Relaxed structures: MgH2OCl2

The amount of Se in MgH2OCl2 was varied, by putting it in place of one Cl atom (4-fold site) in cells of 48 and 24 atoms. In each cell the atoms and the lattice relaxed.

MgH2OCl2 (Pnma), relaxed in r2SCAN (VASP):
{"group": "Pnma", "cell": {"a": 8.849, "b": 3.628, "c": 11.319}, "sites": [["Cl", "4c", 0.0347, 0.75, 0.875], ["Cl", "4c", 0.1903, 0.25, 0.5928], ["H", "4c", 0.0539, 0.75, 0.3594], ["H", "4c", 0.1885, 0.75, 0.2668], ["Mg", "4c", 0.1838, 0.25, 0.9801], ["O", "4c", 0.1633, 0.75, 0.3506]]}

Se substituting for Cl (4-fold site) in MgH2OCl2 (Pnma), 6.25% Se, spin-polarized, relaxed in r2SCAN (VASP):
48
Lattice="0 -7.3057 0 8.8637 0 0.0058 0.007 3.6529 11.3823" pbc="T T T"
Mg 7.242 -4.601 0.298
Mg 7.242 -0.878 0.298
Cl 2.771 -4.561 1.008
Cl 2.771 -0.918 1.008
Cl 8.605 -6.393 1.459
Cl 8.594 -2.74 1.473
H 4.943 -4.636 1.695
H 4.943 -0.844 1.695
O 5.91 -4.614 1.796
O 5.91 -0.866 1.796
H 6.134 -4.583 2.744
H 6.134 -0.896 2.744
H 1.722 -4.537 2.997
H 1.722 -0.942 2.997
O 1.494 -4.543 3.945
O 1.494 -0.936 3.945
H 0.525 -4.541 4.036
H 0.525 -0.938 4.036
Cl 4.165 -2.74 4.267
Cl 4.149 0.913 4.261
Cl 7.214 -4.561 4.684
Cl 7.214 -0.918 4.684
Mg 2.824 -4.553 5.433
Mg 2.824 -0.927 5.433
Mg 6.081 -2.74 5.942
Mg 6.061 0.913 5.916
Cl 1.697 -2.74 6.709
Cl 1.672 0.913 6.65
Cl 4.742 -4.572 7.092
Cl 4.742 -0.908 7.092
H 8.434 0.913 7.169
O 7.472 0.913 7.342
O 7.397 -2.74 7.448
H 8.366 -2.74 7.365
H 7.346 0.913 8.301
H 7.16 -2.74 8.394
H 2.765 -2.74 8.716
H 2.546 0.913 8.661
O 2.822 0.913 9.595
H 3.804 0.913 9.639
O 2.979 -2.74 9.666
H 3.946 -2.74 9.776
Cl 0.271 -0.92 9.986
Cl 0.271 2.746 9.986
Cl 6.123 -2.74 10.396
Se 5.884 0.913 10.438
Mg 1.642 -2.74 11.148
Mg 1.602 0.913 11.159

Se substituting for Cl (4-fold site) in MgH2OCl2 (Pnma), 6.25% Se, spin-polarized, relaxed in PBEsol (VASP):
48
Lattice="0 -7.2469 0 8.8158 0 0.0359 0.0456 3.6235 11.3664" pbc="T T T"
Mg 7.226 -4.538 0.324
Mg 7.226 -0.897 0.324
Cl 2.737 -4.525 1.116
Cl 2.737 -0.911 1.116
Cl 8.531 -6.341 1.493
Cl 8.542 -2.718 1.512
H 4.853 -4.544 1.638
H 4.853 -0.891 1.638
O 5.834 -4.552 1.754
O 5.834 -0.884 1.754
H 6.054 -4.521 2.719
H 6.054 -0.914 2.719
H 1.692 -4.509 3.054
H 1.692 -0.926 3.054
O 1.452 -4.515 4.014
O 1.452 -0.92 4.014
H 0.468 -4.512 4.101
H 0.468 -0.924 4.101
Cl 4.126 -2.718 4.286
Cl 4.11 0.906 4.275
Cl 7.154 -4.516 4.59
Cl 7.154 -0.919 4.59
Mg 2.816 -4.518 5.473
Mg 2.816 -0.917 5.473
Mg 6.069 -2.718 5.926
Mg 6.051 0.906 5.875
Cl 1.733 -2.718 6.812
Cl 1.708 0.906 6.759
Cl 4.759 -4.535 7.088
Cl 4.759 -0.9 7.088
H 8.446 0.906 7.18
H 8.41 -2.718 7.311
O 7.461 0.906 7.284
O 7.425 -2.718 7.398
H 7.236 0.906 8.247
H 7.186 -2.718 8.358
H 2.615 0.906 8.694
H 2.818 -2.718 8.755
O 2.91 0.906 9.639
O 3.047 -2.718 9.717
H 3.909 0.906 9.662
H 4.03 -2.718 9.819
Cl 0.352 -0.915 9.999
Cl 0.352 2.726 9.999
Se 6.014 0.906 10.227
Cl 6.149 -2.718 10.329
Mg 1.688 -2.718 11.177
Mg 1.662 0.906 11.179

Se substituting for Cl (4-fold site) in MgH2OCl2 (Pnma), 12.5% Se, spin-polarized, relaxed in r2SCAN (VASP):
24
Lattice="0 -3.5374 0 -9.0026 0 -0.0745 -0.0955 0 -11.5676" pbc="T T T"
Mg -1.642 -0.884 -11.157
Cl -6.26 -0.884 -10.554
Cl -0.321 -2.653 -10.004
H -4.027 -0.884 -9.906
O -3.066 -0.884 -9.756
H -2.888 -0.884 -8.797
H -7.306 -0.884 -8.527
O -7.537 -0.884 -7.58
H -8.506 -0.884 -7.493
Cl -4.845 -2.653 -7.282
Cl -1.746 -0.884 -6.889
Mg -6.188 -0.884 -6.094
Mg -2.89 -2.653 -5.603
Cl -7.339 -2.653 -4.811
Cl -4.24 -0.884 -4.438
H -0.544 -2.653 -4.252
O -1.511 -2.653 -4.152
H -1.738 -2.653 -3.2
H -6.383 -2.653 -2.767
O -6.105 -2.653 -1.834
H -5.124 -2.653 -1.792
Cl -8.707 -0.884 -1.389
Se -2.946 -2.653 -1.169
Mg -7.318 -2.653 -0.26

Se substituting for Cl (4-fold site) in MgH2OCl2 (Pnma), 12.5% Se, spin-polarized, relaxed in PBEsol (VASP):
24
Lattice="0 -3.5311 0 -8.9293 0 -0.0769 -0.0981 0 -11.5303" pbc="T T T"
Mg -1.649 -0.883 -11.142
Cl -6.235 -0.883 -10.434
Cl -0.345 -2.648 -9.973
H -4.075 -0.883 -9.919
O -3.099 -0.883 -9.771
H -2.909 -0.883 -8.799
H -7.277 -0.883 -8.468
O -7.518 -0.883 -7.509
H -8.502 -0.883 -7.428
Cl -4.826 -2.648 -7.252
Cl -1.754 -0.883 -6.958
Mg -6.143 -0.883 -6.048
Mg -2.856 -2.648 -5.619
Cl -7.252 -2.648 -4.71
Cl -4.178 -0.883 -4.431
H -0.466 -2.648 -4.288
O -1.45 -2.648 -4.199
H -1.693 -2.648 -3.234
H -6.304 -2.648 -2.727
O -6.021 -2.648 -1.78
H -5.024 -2.648 -1.738
Cl -8.622 -0.883 -1.378
Se -2.874 -2.648 -1.254
Mg -7.26 -2.648 -0.228
